Crystal record: Sn6CSi3 (R3m)

This crystal was derived from Sn6GeSi3 (R3m; itself made from Sn by substitution) by replacing Ge by C.

How was it computed?
Structure relaxed by PBEsol in our DFT code. Relaxed separately: the hybrid HSE06 (our DFT code), the machine-learned potential PET-OMAD-S and r2SCAN (our DFT code).

Computing times, on virtual CPUs of a shared AMD EPYC server
Method | k-points | One run
PBEsol (our DFT code) | 8×8×8 | 99 s on 1 CPU
r2SCAN (our DFT code) | 8×8×8 | 89 s on 1 CPU
HSE06 (our DFT code) | 8×8×8 | 80 s on 16 CPUs
PET-OMAD-S | n/a | under 1 s on 1 CPU
One run is the wall time to compute the 10-atom cell from scratch, at fixed geometry with those k-points, plus any analysis of its bands, orbitals and charges, which differs between methods.

An atom moved by 1.0 Å as the cell relaxed, so its bonds may not be those that it was built with. The cell's proportions changed by 31% as it relaxed. A machine-learned potential finds that this structure, once disturbed, distorts and gains at least 51 meV per atom. The formation energy's elemental references include diamond-cubic C. HSE06 tends to make a metal's bands too wide and its moments too large, so a GGA is often nearer to measurement. The density of states is a broadened average over interpolated bands, and can be 20% or more from the value at the Fermi level itself. A review of the runs doubts the density of states and volume per atom from r2SCAN (our DFT code) and HSE06 (our DFT code), as this method may have relaxed the cell to another structure than the given one.

Where are the atoms?
The crystal is trigonal (R3m). Its primitive cell in extended XYZ format, in Å:
10
Lattice="1.8757 3.2488 0 -1.8757 3.2488 0 0 -2.1659 20.238" pbc="T T T"
Si 0 4.332 1.701
Si 0 0 2.55
Si 0 2.166 6.398
C 0 2.166 20.047
Sn 0 0 5.12
Sn 0 2.166 9.014
Sn 0 4.332 11.24
Sn 0 4.332 14.399
Sn 0 0 16.444
Sn 0 0 19.337

What is known of its stability?
At 0 K, PBEsol finds a vibration that is very soft or unstable. In PBEsol it is unstable against its elements.

What does the calculation predict?
Property | PBEsol | HSE06 | PET-OMAD-S | r2SCAN
Formation energy (eV/atom) | 0.348 | 0.423 | 0.342 | 0.401
Volume per atom (Å³) | 24.67 | 26.42 | 24.09 | 26.71
Density of states at E_F (states/eV per atom) | 0.32 | 0.22 | n/a | 0.24
Highest phonon at Γ (cm⁻¹) | 695 | n/a | 704 | 705

It has no band gap in PBEsol, and the states at the Fermi level are mainly Sn p. It has none in HSE06 either. OFR2 in the program VASP has no result, as it failed a test of convergence.